Re3Co3Pt2 (P-6m2)

Re3Co3Pt2 was built from Re3Mn3Pt2 (P-6m2; itself made from Mn3Pt by substitution) by replacing Mn by Co.

Method
Structure relaxed by PBEsol in the program VASP. Also run on that structure: revTPSS (VASP) and revPBE (Quantum ESPRESSO). Relaxed separately: the machine-learned potential PET-OMat-S.

Computing times, on virtual CPUs of a shared server
Method | k-points | One run
PBEsol (VASP) | 8×8×9 | not given
revPBE (Quantum ESPRESSO) | 8×8×9 | 2.6 min on 8 CPUs
revTPSS (VASP) | 8×8×9 | not given
PET-OMat-S | n/a | under 1 s on 1 CPU
One run is the wall time to compute the 8-atom cell from scratch, at fixed geometry with those k-points, plus any analysis of its bands, orbitals and charges, which differs between methods.

The density of states is a broadened average over interpolated bands, and can be 20% or more from the value at the Fermi level itself. Bulk Re3Co3Pt2 was computed with parallel spins. At its relaxed geometry under PBEsol, the lower of two antiparallel starts ends within 15 meV per magnetic atom, so the true order is left open.

Structure
The crystal is hexagonal (P-6m2). Its primitive cell in fractional coordinates:
a, b, c = 5.383, 5.383, 4.18 Å; α, β, γ = 90°, 90°, 120°
Co 0.5018 0.0037 0.5
Co 0.9963 0.4982 0.5
Co 0.5018 0.4982 0.5
Re 0.824 0.648 0
Re 0.352 0.176 0
Re 0.824 0.176 0
Pt 0 0 0.5
Pt 0.3333 0.6667 0

Properties
Property | Method and value
Formation energy (eV/atom) | PBEsol gives −0.029, PET-OMat-S gives −0.021
Spin moment per atom (μB) | PBEsol gives 0.32, revTPSS gives 0.42, revPBE gives 0.38
Volume per atom (Å³) | PBEsol gives 13.11, PET-OMat-S gives 13.64
Bulk modulus (GPa) | PET-OMat-S gives 253
Density of states at E_F (states/eV per atom) | PBEsol gives 0.97, revTPSS gives 0.97, revPBE gives 0.97

It has no band gap in PBEsol, and the states at the Fermi level are mainly Co d and Re d.

Stability
At 0 K, PET-OMat-S finds no imaginary vibration in a supercell of 64 atoms.